Relaxed structures: IrAl6Si2

Films of IrAl6Si2 with (10-10) faces were cut to different thicknesses. Each has the bulk's composition, and bare surfaces. Indices refer to the conventional cell of the ordered crystal (P-62m). The in-plane lattice was held at the bulk's, and all atoms relaxed.

IrAl6Si2 (P-62m), relaxed in r2SCAN:
{"group": "P-62m", "cell": {"a": 6.656, "c": 3.744}, "sites": [["Al", "3f", 0, 0.6168, 0], ["Al", "3g", 0, 0.2563, 0.5], ["Ir", "1a", 0, 0, 0], ["Si", "2d", "1/3", "2/3", 0.5]]}

IrAl6Si2 (P-62m), relaxed in PBEsol:
{"group": "P-62m", "cell": {"a": 6.661, "c": 3.724}, "sites": [["Al", "3f", 0, 0.6147, 0], ["Al", "3g", 0, 0.2567, 0.5], ["Ir", "1a", 0, 0, 0], ["Si", "2d", "1/3", "2/3", 0.5]]}

IrAl6Si2 (P-62m), relaxed in r2SCAN+SOC:
{"group": "P-62m", "cell": {"a": 6.652, "c": 3.748}, "sites": [["Al", "3f", 0, 0.617, 0], ["Al", "3g", 0, 0.2559, 0.5], ["Ir", "1a", 0, 0, 0], ["Si", "2d", "1/3", "2/3", 0.5]]}

The (10-10) surface of IrAl6Si2 (P-62m), 5.8 Å film, relaxed in r2SCAN:
9
Lattice="6.6565 0 0 0 3.7459 0 0 0 17.4523" pbc="T T F"
Si 6.563 1.873 6.666
Al 4.975 0 6.792
Al 2.31 1.873 7.33
Al 0.611 0 8.726
Ir 3.245 0 8.726
Al 5.058 1.873 8.726
Al 2.31 1.873 10.122
Al 4.975 0 10.66
Si 6.563 1.873 10.787

The (10-10) surface of IrAl6Si2 (P-62m), 5.8 Å film, relaxed in PBEsol:
9
Lattice="6.6619 0 0 0 3.7236 0 0 0 17.4523" pbc="T T F"
Al 4.933 0 6.745
Si 6.57 1.862 6.676
Al 2.343 1.862 7.292
Al 0.62 0 8.726
Ir 3.254 0 8.726
Al 5.075 1.862 8.726
Al 2.343 1.862 10.16
Al 4.933 0 10.707
Si 6.57 1.862 10.776

The (10-10) surface of IrAl6Si2 (P-62m), 5.8 Å film, relaxed in r2SCAN+SOC:
9
Lattice="6.6526 0 0 0 3.7506 0 0 0 17.4523" pbc="T T F"
Si 6.559 1.875 6.665
Al 4.974 0 6.797
Al 2.307 1.875 7.335
Al 0.613 0 8.726
Ir 3.243 0 8.726
Al 5.051 1.875 8.726
Al 2.307 1.875 10.118
Al 4.974 0 10.656
Si 6.559 1.875 10.787

The (10-10) surface of IrAl6Si2 (P-62m), 11.5 Å film, relaxed in r2SCAN:
18
Lattice="6.6565 0 0 0 3.7459 0 0 0 23.2203" pbc="T T F"
Si 6.609 1.873 6.704
Al 5.078 0 6.876
Al 2.319 1.873 7.352
Ir 3.28 0 8.631
Al 0.677 0 8.808
Al 5.032 1.873 8.804
Al 2.447 1.873 10.168
Si 6.632 1.873 10.701
Al 4.537 0 10.933
Al 1.208 0 12.287
Si 3.303 1.873 12.519
Al 5.776 1.873 13.052
Al 4.005 0 14.412
Al 1.704 1.873 14.417
Ir 6.608 0 14.589
Al 5.648 1.873 15.868
Al 1.749 0 16.344
Si 3.281 1.873 16.516

The (10-10) surface of IrAl6Si2 (P-62m), 11.5 Å film, relaxed in PBEsol:
18
Lattice="6.6619 0 0 0 3.7236 0 0 0 23.2203" pbc="T T F"
Si 6.618 1.862 6.723
Al 5.041 0 6.834
Al 2.348 1.862 7.308
Ir 3.285 0 8.636
Al 0.678 0 8.776
Al 5.036 1.862 8.802
Al 2.443 1.862 10.164
Si 6.637 1.861 10.702
Al 4.555 0 10.943
Al 1.224 0 12.277
Si 3.306 1.861 12.518
Al 5.774 1.862 13.057
Al 4.009 0 14.445
Al 1.705 1.862 14.418
Ir 6.616 0 14.584
Al 5.679 1.862 15.912
Al 1.71 0 16.386
Si 3.287 1.862 16.497

The (10-10) surface of IrAl6Si2 (P-62m), 11.5 Å film, relaxed in r2SCAN+SOC:
18
Lattice="6.6526 0 0 0 3.7506 0 0 0 23.2203" pbc="T T F"
Si 6.605 1.875 6.705
Al 5.075 0 6.879
Al 2.32 1.875 7.354
Ir 3.278 0 8.632
Al 0.678 0 8.809
Al 5.027 1.875 8.803
Al 2.447 1.875 10.167
Si 6.627 1.875 10.701
Al 4.532 0 10.932
Al 1.206 0 12.289
Si 3.301 1.875 12.519
Al 5.773 1.875 13.053
Al 4.004 0 14.411
Al 1.7 1.875 14.417
Ir 6.604 0 14.589
Al 5.646 1.875 15.866
Al 1.749 0 16.341
Si 3.279 1.875 16.515

The (10-10) surface of IrAl6Si2 (P-62m), 17.3 Å film, relaxed in r2SCAN:
27
Lattice="6.6565 0 0 0 3.7459 0 0 0 28.9882" pbc="T T F"
Si 6.606 1.873 6.694
Al 5.08 0 6.885
Al 2.316 1.873 7.365
Ir 3.282 0 8.642
Al 5.03 1.873 8.801
Al 0.681 0 8.851
Al 2.452 1.873 10.189
Si 6.635 1.873 10.678
Al 4.524 0 10.958
Al 1.286 0 12.295
Si 3.324 1.873 12.551
Al 5.805 1.872 13.028
Al 1.704 1.872 14.494
Al 4.103 3.745 14.494
Ir 6.654 3.745 14.494
Al 5.805 1.872 15.96
Si 3.324 1.873 16.438
Al 1.286 0 16.693
Al 4.524 0 18.03
Si 6.635 1.873 18.31
Al 2.452 1.873 18.799
Al 0.681 0 20.137
Al 5.03 1.873 20.187
Ir 3.282 0 20.346
Al 2.316 1.873 21.623
Al 5.08 0 22.104
Si 6.606 1.873 22.294

The (10-10) surface of IrAl6Si2 (P-62m), 17.3 Å film, relaxed in PBEsol:
27
Lattice="6.6619 0 0 0 3.7236 0 0 0 28.9882" pbc="T T F"
Si 6.619 1.862 6.708
Al 5.038 0 6.823
Al 2.352 1.862 7.306
Ir 3.292 0 8.64
Al 0.684 0 8.786
Al 5.04 1.862 8.786
Al 2.453 1.862 10.171
Si 6.646 1.861 10.668
Al 4.556 0 10.953
Al 1.282 0 12.28
Si 3.317 1.861 12.54
Al 5.799 1.862 13.021
Al 4.082 0 14.494
Ir 6.651 0.001 14.494
Al 1.702 1.862 14.494
Al 5.799 1.862 15.967
Si 3.317 1.861 16.448
Al 1.282 0 16.708
Al 4.556 0 18.036
Si 6.646 1.861 18.32
Al 2.453 1.862 18.817
Al 0.684 0 20.202
Al 5.04 1.862 20.202
Ir 3.292 0 20.348
Al 2.352 1.862 21.682
Al 5.038 0 22.165
Si 6.619 1.862 22.28

The (10-10) surface of IrAl6Si2 (P-62m), 17.3 Å film, relaxed in r2SCAN+SOC:
27
Lattice="6.6526 0 0 0 3.7506 0 0 0 28.9882" pbc="T T F"
Si 6.603 1.875 6.697
Al 5.077 0 6.888
Al 2.318 1.875 7.367
Ir 3.28 0 8.644
Al 5.023 1.875 8.802
Al 0.683 0 8.852
Al 2.452 1.875 10.189
Si 6.631 1.876 10.679
Al 4.52 0 10.957
Al 1.284 0 12.297
Si 3.322 1.876 12.552
Al 5.803 1.875 13.03
Al 1.7 1.875 14.494
Al 4.103 3.75 14.494
Ir 6.649 3.75 14.494
Al 5.803 1.875 15.958
Si 3.322 1.876 16.436
Al 1.284 0 16.691
Al 4.52 0 18.031
Si 6.631 1.876 18.309
Al 2.452 1.875 18.799
Al 0.683 0 20.136
Al 5.023 1.875 20.186
Ir 3.28 0 20.344
Al 2.318 1.875 21.621
Al 5.077 0 22.1
Si 6.603 1.875 22.291
